Relaxed structures from a DFT study of Hf on Al's site in AlAs (F-43m)

They can include metastable forms, forms that only their symmetry keeps from distorting, and reference structures, such as a clean host or a free molecule. Many lattices were held, and may come from another functional.

A supercell with the defect (31 Al, 32 As and 1 Hf atoms, charge +1), relaxed in r2SCAN:
64
Lattice="0 11.3537 0 -11.3537 0 0 0 0 11.3537" pbc="T T T"
Al -2.875 2.873 0.021
Al -5.677 5.675 0
Al 0 5.675 0
Al -8.479 8.477 0.021
Al -5.677 11.352 0
Hf 0 11.352 0
As -4.265 1.418 1.42
As -7.086 4.266 1.426
As -1.42 4.263 1.42
As -9.934 7.088 1.42
As -4.268 7.084 1.426
As -7.089 9.932 1.42
As -9.871 1.481 1.483
As -1.483 9.869 1.483
Al -5.676 2.841 2.843
Al -8.511 5.676 2.843
Al -2.843 5.674 2.843
Al -5.678 8.509 2.843
Al -2.875 0.019 2.875
Al -0.021 2.873 2.875
Al -11.334 8.477 2.875
Al -8.479 11.331 2.875
As -7.086 1.424 4.268
As -1.42 1.418 4.265
As -9.928 4.266 4.268
As -4.259 4.257 4.259
As -7.095 7.093 4.259
As -1.426 7.084 4.268
As -9.934 9.932 4.265
As -4.268 9.926 4.268
Al -8.511 2.841 5.678
Al -2.843 2.841 5.676
Al -5.677 5.675 5.677
Al 0 5.675 5.677
Al -8.511 8.509 5.676
Al -2.843 8.509 5.678
Al -5.677 11.352 5.677
Al 0 11.352 5.677
As -9.934 1.418 7.089
As -4.268 1.424 7.087
As -7.095 4.257 7.095
As -1.426 4.266 7.087
As -9.928 7.084 7.086
As -4.259 7.093 7.095
As -7.086 9.926 7.086
As -1.42 9.932 7.089
Al -8.479 0.019 8.479
Al -5.678 2.841 8.512
Al -11.333 2.873 8.479
Al -8.511 5.674 8.511
Al -2.843 5.676 8.512
Al -5.676 8.509 8.511
Al -0.021 8.477 8.479
Al -2.875 11.331 8.479
As -7.089 1.418 9.934
As -1.483 1.481 9.871
As -9.934 4.263 9.934
As -4.268 4.266 9.929
As -7.086 7.084 9.928
As -1.42 7.088 9.934
As -9.871 9.869 9.871
As -4.265 9.932 9.934
Al -8.479 2.873 11.333
Al -2.875 8.477 11.334

A supercell with the defect (107 Al, 108 As and 1 Hf atoms, charge +1), relaxed in r2SCAN:
216
Lattice="0 17.0306 0 -17.0306 0 0 0 0 17.0306" pbc="T T T"
Al -11.34 0 0
Al -5.69 0 0
Al -8.515 2.842 0
Al -2.88 2.88 0.022
Al -5.688 5.688 0.004
Al 0 5.69 0
Al -14.189 8.515 0
Al -8.515 8.516 0
Al -2.842 8.515 0
Al -11.342 11.343 0.004
Al 0 11.34 0
Al -14.151 14.15 0.022
Al -8.515 14.189 0
As -9.931 1.42 1.42
As -4.269 1.42 1.421
As -12.757 4.274 1.425
As -7.099 4.26 1.42
As -1.421 4.269 1.421
As -15.61 7.099 1.42
As -9.931 7.1 1.422
As -4.261 7.099 1.42
As -12.77 9.932 1.42
As -7.1 9.931 1.422
As -1.421 9.931 1.421
As -15.61 12.761 1.421
As -9.932 12.77 1.42
As -4.273 12.758 1.426
As -12.762 15.61 1.421
As -7.1 15.61 1.421
As -15.546 1.484 1.486
As -1.48 15.55 1.48
Al -8.515 0 2.842
Al -11.344 2.841 2.84
Al -5.687 2.846 2.846
Al -14.19 5.686 2.84
Al -8.515 5.68 2.841
Al -2.846 5.687 2.846
Al -11.351 8.515 2.841
Al -5.68 8.516 2.841
Al 0 8.515 2.842
Al -14.185 11.344 2.846
Al -2.841 11.344 2.841
Al -8.515 11.351 2.841
Al -11.344 14.185 2.846
Al -5.686 14.19 2.841
Al -2.879 0.021 2.879
Al -0.022 2.88 2.88
Al -17.01 14.152 2.879
Al -14.151 17.008 2.88
As -12.757 1.426 4.274
As -7.099 1.42 4.261
As -1.421 1.42 4.269
As -15.605 4.274 4.274
As -9.933 4.26 4.26
As -4.26 4.259 4.26
As -12.771 7.098 4.26
As -7.097 7.096 4.26
As -1.42 7.099 4.261
As -15.611 9.931 4.261
As -9.934 9.934 4.26
As -4.26 9.933 4.26
As -12.772 12.771 4.26
As -7.098 12.77 4.26
As -1.426 12.758 4.273
As -15.61 15.609 4.269
As -9.932 15.61 4.261
As -4.273 15.605 4.273
Al -5.688 0.004 5.688
Al 0 0 5.69
Al -14.19 2.841 5.686
Al -8.515 2.842 5.679
Al -2.846 2.846 5.687
Al -11.352 5.679 5.679
Al -5.679 5.68 5.679
Al -0.004 5.688 5.688
Al -14.189 8.515 5.679
Al -8.515 8.515 5.679
Al -2.841 8.516 5.68
Al -17.027 11.343 5.688
Al -11.351 11.351 5.679
Al -5.679 11.352 5.679
Al -14.185 14.185 5.687
Al -8.515 14.189 5.68
Al -2.841 14.19 5.686
Al -11.342 17.027 5.688
As -15.61 1.42 7.1
As -9.931 1.422 7.1
As -4.261 1.42 7.099
As -12.771 4.26 7.098
As -7.097 4.259 7.097
As -1.42 4.26 7.099
As -15.609 7.1 7.1
As -9.934 7.097 7.097
As -4.26 7.096 7.097
As -12.771 9.934 7.097
As -7.097 9.934 7.097
As -1.422 9.931 7.1
As -15.611 12.77 7.099
As -9.934 12.771 7.097
As -4.26 12.77 7.098
As -12.77 15.61 7.099
As -7.1 15.609 7.1
As -1.421 15.61 7.1
Al -14.189 0 8.515
Al -8.515 0 8.515
Al -2.842 0 8.515
Al -11.351 2.842 8.515
Al -5.679 2.842 8.515
Al 0 2.842 8.515
Al -14.189 5.68 8.515
Al -8.515 5.679 8.515
Al -2.841 5.68 8.515
Al -11.352 8.515 8.515
Al -5.679 8.515 8.515
Al 0 8.516 8.515
Al -14.189 11.351 8.515
Al -8.515 11.352 8.515
Al -2.841 11.351 8.515
Al -11.351 14.189 8.515
Al -5.68 14.189 8.515
Al 0 14.189 8.515
As -12.77 1.42 9.932
As -7.1 1.422 9.931
As -1.42 1.42 9.931
As -15.611 4.26 9.932
As -9.934 4.259 9.934
As -4.26 4.26 9.933
As -12.771 7.097 9.934
As -7.097 7.097 9.934
As -1.422 7.1 9.931
As -15.609 9.931 9.931
As -9.934 9.934 9.934
As -4.26 9.934 9.934
As -12.771 12.77 9.933
As -7.097 12.771 9.934
As -1.42 12.77 9.932
As -15.61 15.61 9.931
As -9.931 15.609 9.931
As -4.261 15.61 9.932
Al -11.342 0.004 11.342
Al 0 0 11.34
Al -14.185 2.846 11.344
Al -2.84 2.841 11.344
Al -17.026 5.689 11.342
Al -0.004 11.343 11.342
Al -14.19 14.191 11.344
Al -2.846 14.185 11.344
Al -5.688 17.027 11.342
Al -8.515 2.842 11.351
Al -11.351 5.68 11.351
Al -5.679 5.679 11.352
Al -14.189 8.515 11.351
Al -8.515 8.515 11.352
Al -2.841 8.515 11.351
Al -11.352 11.352 11.352
Al -5.679 11.351 11.351
Al -8.515 14.189 11.351
As -15.61 1.421 12.762
As -9.932 1.42 12.77
As -4.274 1.426 12.757
As -12.771 4.259 12.771
As -7.098 4.26 12.771
As -1.425 4.274 12.757
As -15.611 7.099 12.77
As -9.934 7.097 12.771
As -4.26 7.098 12.771
As -12.771 9.933 12.771
As -7.097 9.934 12.771
As -1.42 9.932 12.77
As -15.605 12.757 12.757
As -9.933 12.77 12.771
As -4.26 12.771 12.772
As -12.757 15.605 12.757
As -7.099 15.61 12.77
As -1.421 15.61 12.762
Al -14.151 0.021 14.151
Al -8.515 0 14.189
Al -11.344 2.846 14.185
Al -5.686 2.841 14.19
Al -17.009 2.88 14.15
Al -14.185 5.687 14.185
Al -8.515 5.68 14.189
Al -2.84 5.686 14.19
Al -11.351 8.515 14.189
Al -5.679 8.515 14.189
Al 0 8.515 14.189
Al -14.19 11.344 14.19
Al -2.846 11.344 14.185
Al -8.515 11.351 14.189
Al -11.344 14.191 14.19
Al -5.687 14.185 14.185
Al -0.022 14.15 14.151
Al -2.88 17.008 14.151
As -1.486 1.484 15.546
As -15.546 15.544 15.546
As -12.762 1.421 15.61
As -7.1 1.42 15.61
As -15.61 4.269 15.61
As -9.932 4.26 15.611
As -4.274 4.274 15.605
As -12.77 7.099 15.611
As -7.1 7.1 15.609
As -1.42 7.099 15.61
As -15.61 9.931 15.61
As -9.931 9.931 15.609
As -4.261 9.931 15.611
As -12.757 12.757 15.605
As -7.099 12.77 15.611
As -1.421 12.761 15.61
As -9.931 15.61 15.61
As -4.269 15.609 15.61
Hf -17.027 0.004 17.026
Al -14.151 2.88 17.01
Al -11.342 5.689 17.026
Al -5.688 11.343 17.027
Al -2.879 14.152 17.01

A supercell with the defect (31 Al, 32 As and 1 Hf atoms, charge +1), relaxed in HSE06 with r2SCAN's correction to the forces for the k-mesh:
64
Lattice="0 11.3524 0 -11.3524 0 0 0 0 11.3524" pbc="T T T"
Al -5.676 0 -0.001
Hf 0 0 0
Al -2.874 2.875 0.021
Al -5.676 5.677 -0.001
Al 0 5.677 -0.001
Al -8.477 8.478 0.021
As -4.265 1.419 1.42
As -7.086 4.267 1.426
As -1.42 4.264 1.42
As -9.933 7.088 1.42
As -4.268 7.085 1.426
As -7.088 9.932 1.42
As -9.869 1.484 1.484
As -1.485 9.868 1.485
Al -5.675 2.843 2.842
Al -8.51 5.678 2.842
Al -2.842 5.676 2.842
Al -5.677 8.51 2.842
Al -2.875 0.022 2.874
Al -0.021 2.875 2.874
Al -11.331 8.478 2.874
Al -8.477 11.331 2.874
As -7.086 1.425 4.267
As -1.42 1.419 4.265
As -9.928 4.267 4.267
As -4.259 4.258 4.259
As -7.095 7.093 4.259
As -1.426 7.085 4.268
As -9.933 9.932 4.265
As -4.268 9.927 4.268
Al -5.676 0.001 5.676
Al 0 0 5.676
Al -8.51 2.843 5.676
Al -2.842 2.843 5.675
Al -5.676 5.676 5.676
Al 0.001 5.677 5.676
Al -8.509 8.51 5.675
Al -2.842 8.51 5.677
As -9.933 1.419 7.088
As -4.267 1.425 7.086
As -7.095 4.258 7.095
As -1.426 4.267 7.086
As -9.927 7.085 7.086
As -4.259 7.093 7.095
As -7.086 9.927 7.086
As -1.42 9.932 7.088
Al -8.477 0.022 8.477
Al -5.676 2.843 8.51
Al -11.33 2.875 8.477
Al -8.51 5.676 8.51
Al -2.842 5.678 8.51
Al -5.675 8.51 8.509
Al -0.021 8.478 8.477
Al -2.874 11.331 8.477
As -7.088 1.419 9.933
As -1.484 1.483 9.869
As -9.933 4.264 9.933
As -4.267 4.267 9.928
As -7.086 7.085 9.927
As -1.42 7.088 9.933
As -9.869 9.869 9.869
As -4.265 9.932 9.933
Al -8.477 2.876 11.33
Al -2.874 8.478 11.331

A supercell with the defect (31 Al, 32 As and 1 Hf atoms, charge +1), relaxed in PBEsol with r2SCAN's correction to the forces for the k-mesh:
64
Lattice="0 11.3638 0 -11.3638 0 0 0 0 11.3638" pbc="T T T"
Al -5.682 0.001 -0.001
Al -2.876 2.876 0.022
Al -5.681 5.683 0
Al 0.001 5.683 -0.001
Al -8.487 8.488 0.022
As -4.27 1.42 1.422
As -7.093 4.271 1.428
As -1.421 4.269 1.421
As -9.944 7.095 1.422
As -4.27 7.093 1.428
As -7.095 9.942 1.421
As -9.884 1.48 1.484
As -1.476 9.889 1.476
Al -5.681 2.845 2.844
Al -8.519 5.684 2.844
Al -2.845 5.681 2.845
Al -5.683 8.519 2.845
Al -2.874 0.021 2.874
Al -0.022 2.876 2.876
Al -11.343 8.49 2.874
Al -8.487 11.342 2.876
As -7.093 1.427 4.272
As -1.422 1.42 4.269
As -9.937 4.271 4.272
As -4.263 4.262 4.264
As -7.102 7.1 4.264
As -1.428 7.093 4.27
As -9.944 9.942 4.269
As -4.271 9.936 4.271
Al -5.681 0 5.681
Al 0.001 0.001 5.681
Al -8.519 2.845 5.683
Al -2.844 2.845 5.68
Al -5.682 5.682 5.682
Al 0 5.683 5.681
Al -8.519 8.519 5.68
Al -2.845 8.519 5.683
As -9.944 1.42 7.096
As -4.272 1.427 7.093
As -7.102 4.262 7.102
As -1.428 4.271 7.093
As -9.937 7.092 7.093
As -4.264 7.1 7.102
As -7.093 9.936 7.093
As -1.421 9.942 7.095
Al -8.487 0.021 8.487
Al -5.683 2.845 8.519
Al -11.343 2.876 8.487
Al -8.519 5.68 8.519
Al -2.844 5.684 8.519
Al -5.68 8.519 8.519
Al -0.022 8.488 8.487
Al -2.876 11.341 8.487
As -7.096 1.42 9.944
As -1.484 1.48 9.884
As -9.944 4.268 9.944
As -4.272 4.271 9.937
As -7.093 7.092 9.937
As -1.422 7.095 9.944
As -9.883 9.88 9.883
As -4.27 9.942 9.944
Al -8.487 2.876 11.343
Al -2.874 8.49 11.343
Hf -11.358 0.005 11.358
